Computed properties of Ni4InSi (P-6m2)

The starting structure is that of Ni2In (P6_3/mmc), with half of the In replaced by Si in one ordered arrangement.

How was it computed?
Structure relaxed by PBE in the program Quantum ESPRESSO. Relaxed separately: the machine-learned potential SevenNet-l3i5 and PBEsol (VASP).

Computing times, on virtual CPUs of a shared server
Method | k-points | One run
PBE (Quantum ESPRESSO) | 10×10×7 | 1.8 min on 4 CPUs
PBEsol (VASP) | 10×10×7 | not given
revTPSS (VASP) | 10×10×7 | not given
SevenNet-l3i5 | n/a | under 1 s on 1 CPU
One run is the wall time to compute the 6-atom cell from scratch, at fixed geometry with those k-points, plus any analysis of its bands, orbitals and charges, which differs between methods.

A machine-learned potential finds that this structure, once disturbed, distorts and gains at least 92 meV per atom. The density of states is a broadened average over interpolated bands, and can be 20% or more from the value at the Fermi level itself. The properties listed below are for a state with no moment on Ni.

Where are the atoms?
The crystal is hexagonal (P-6m2). Its primitive cell in fractional coordinates:
a, b, c = 4.119, 4.119, 5.124 Å; α, β, γ = 90°, 90°, 120°
Si 0.3333 0.6667 0.5
Ni 0 0 0.2625
Ni 0 0 0.7375
Ni 0.6667 0.3333 0.5
Ni 0.3333 0.6667 0
In 0.6667 0.3333 0

What is known of its stability?
At 0 K, SevenNet-l3i5 finds it unstable, with imaginary vibration at the zone centre (down to 83i cm⁻¹).

What does the calculation predict?
Method | Formation energy (eV/atom) | Volume per atom (Å³) | Bulk modulus (GPa) | Density of states at E_F (states/eV per atom)
PBE | −0.172 | 12.55 | n/a | 0.60
SevenNet-l3i5 | −0.225 | 12.31 | 159 | n/a
PBEsol | −0.244 | 12.07 | n/a | 0.57

It has no band gap in PBE, and the states at the Fermi level are mainly Ni d.